Relaxed structures: GeBiSbSe4

Biaxial strain was applied to GeBiSbSe4 in the (0001) plane. Positive strain is tensile. The atoms and the rest of the lattice relaxed, so that the only stress is the imposed one.

GeBiSbSe4 (R3m), relaxed in LDA (VASP):
{"group": "R3m", "cell": {"a": 3.834, "c": 38.977}, "sites": [["Bi", "3a", 0, 0, 0.1345], ["Ge", "3a", 0, 0, 0.9995], ["Sb", "3a", 0, 0, 0.8681], ["Se", "3a", 0, 0, 0.294], ["Se", "3a", 0, 0, 0.422], ["Se", "3a", 0, 0, 0.5785], ["Se", "3a", 0, 0, 0.7034]]}

GeBiSbSe4 (R3m), -0.75% biaxial strain in the (0001) plane, relaxed in LDA (VASP):
{"group": "R3m", "cell": {"a": 3.807, "c": 39.353}, "sites": [["Bi", "3a", 0, 0, 0.1344], ["Ge", "3a", 0, 0, 0.9995], ["Sb", "3a", 0, 0, 0.8682], ["Se", "3a", 0, 0, 0.2943], ["Se", "3a", 0, 0, 0.4219], ["Se", "3a", 0, 0, 0.5785], ["Se", "3a", 0, 0, 0.7032]]}

GeBiSbSe4 (R3m), +0.75% biaxial strain in the (0001) plane, relaxed in LDA (VASP):
{"group": "R3m", "cell": {"a": 3.864, "c": 38.503}, "sites": [["Bi", "3a", 0, 0, 0.1348], ["Ge", "3a", 0, 0, 0.9995], ["Sb", "3a", 0, 0, 0.868], ["Se", "3a", 0, 0, 0.2936], ["Se", "3a", 0, 0, 0.4222], ["Se", "3a", 0, 0, 0.5785], ["Se", "3a", 0, 0, 0.7035]]}

GeBiSbSe4 (R3m), +1.5% biaxial strain in the (0001) plane, relaxed in LDA (VASP):
{"group": "R3m", "cell": {"a": 3.893, "c": 38.049}, "sites": [["Bi", "3a", 0, 0, 0.865], ["Ge", "3a", 0, 0, 0.0006], ["Sb", "3a", 0, 0, 0.1321], ["Se", "3a", 0, 0, 0.2964], ["Se", "3a", 0, 0, 0.4215], ["Se", "3a", 0, 0, 0.5775], ["Se", "3a", 0, 0, 0.7068]]}

GeBiSbSe4 (R3m), +1.5% biaxial strain in the (0001) plane, other dimensions held, relaxed in LDA (VASP):
{"group": "R3m", "cell": {"a": 3.893, "c": 38.934}, "sites": [["Bi", "3a", 0, 0, 0.8658], ["Ge", "3a", 0, 0, 0.0007], ["Sb", "3a", 0, 0, 0.1312], ["Se", "3a", 0, 0, 0.297], ["Se", "3a", 0, 0, 0.4213], ["Se", "3a", 0, 0, 0.5775], ["Se", "3a", 0, 0, 0.7066]]}
